Relaxed structures: Cu5SnAs

One point defect at a time was put into Cu5SnAs: Cu vacancy (11-fold site); Sn-on-Cu antisite (11-fold site); As vacancy. The perfect cell has 28 atoms. Its lattice was held, and the atoms relaxed.

Cu5SnAs (P4/mmm), relaxed in r2SCAN:
{"group": "P4/mmm", "cell": {"a": 4.033, "c": 6.267}, "sites": [["As", "1b", 0, 0, 0.5], ["Cu", "1a", 0, 0, 0], ["Cu", "4i", 0, 0.5, 0.2806], ["Sn", "1c", 0.5, 0.5, 0]]}

Cu5SnAs (P4/mmm), relaxed in PBEsol:
{"group": "P4/mmm", "cell": {"a": 4.01, "c": 6.228}, "sites": [["As", "1b", 0, 0, 0.5], ["Cu", "1a", 0, 0, 0], ["Cu", "4i", 0, 0.5, 0.2814], ["Sn", "1c", 0.5, 0.5, 0]]}

A neutral Cu vacancy (11-fold site) in Cu5SnAs (P4/mmm), 28-atom cell, relaxed in r2SCAN:
27
Lattice="0 8.0663 0 -8.0663 0 0 4.0331 4.0331 6.2674" pbc="T T T"
Cu 0 4.059 0.04
Cu 0 8.04 0.04
Sn -6.087 2.017 0.126
Sn -1.98 2.017 0.126
Cu -4.033 6.05 1.718
Cu -4.033 2.017 1.809
Cu -6.014 4.125 1.764
Cu -2.052 4.125 1.764
Cu 0 6.05 1.763
Cu -6.014 7.974 1.764
Cu -2.052 7.974 1.764
As 0 3.968 3.049
As 0 8.131 3.049
As -4.033 4.063 3.176
As -4.033 8.037 3.176
Cu 0 6.05 4.44
Cu -1.985 4.131 4.499
Cu 1.985 4.131 4.499
Cu -1.985 7.968 4.499
Cu 1.985 7.968 4.499
Cu -4.033 10.083 4.48
Cu 0 10.083 4.468
Cu -4.033 6.05 4.634
Cu 0 4.075 6.218
Cu 0 8.025 6.218
Sn -2.004 10.083 6.199
Sn 2.004 10.083 6.199

A neutral Cu vacancy (11-fold site) in Cu5SnAs (P4/mmm), 28-atom cell, relaxed in PBEsol:
27
Lattice="0 8.0195 0 -8.0195 0 0 4.0097 4.0097 6.2279" pbc="T T T"
Cu 0 4.04 0.034
Cu 0 7.989 0.034
Sn -6.069 2.005 0.16
Sn -1.95 2.005 0.16
Cu -4.01 6.015 1.7
Cu -4.01 2.005 1.806
Cu -5.976 4.136 1.759
Cu -2.043 4.136 1.759
Cu 0 6.015 1.76
Cu -5.976 7.894 1.759
Cu -2.043 7.894 1.759
As 0 3.924 3.014
As 0 8.105 3.014
As -4.01 4.042 3.159
As -4.01 7.987 3.159
Cu 0 6.015 4.41
Cu -4.01 10.024 4.438
Cu 0 10.024 4.444
Cu -1.966 4.141 4.466
Cu 1.966 4.141 4.466
Cu -1.966 7.888 4.466
Cu 1.966 7.888 4.466
Cu -4.01 6.015 4.603
Sn -1.997 10.024 6.136
Sn 1.997 10.024 6.136
Cu 0 4.057 6.186
Cu 0 7.972 6.186

A neutral As vacancy in Cu5SnAs (P4/mmm), 28-atom cell, relaxed in r2SCAN:
{"group": "I4/mmm", "cell": {"a": 8.066, "c": 12.535}, "sites": [["As", "2b", 0, 0, 0.5], ["As", "4c", 0, 0.5, 0], ["Cu", "4d", 0, 0.5, 0.25], ["Cu", "4e", 0, 0, 0.2457], ["Cu", "16n", 0, 0.2301, 0.1024], ["Cu", "16n", 0, 0.2511, 0.3903], ["Sn", "8f", 0.25, 0.25, 0.25]]}

A neutral As vacancy in Cu5SnAs (P4/mmm), 28-atom cell, relaxed in PBEsol:
{"group": "I4/mmm", "cell": {"a": 8.019, "c": 12.456}, "sites": [["As", "2b", 0, 0, 0.5], ["As", "4c", 0, 0.5, 0], ["Cu", "4d", 0, 0.5, 0.25], ["Cu", "4e", 0, 0, 0.2475], ["Cu", "16n", 0, 0.2299, 0.1022], ["Cu", "16n", 0, 0.2513, 0.3907], ["Sn", "8f", 0.25, 0.25, 0.25]]}
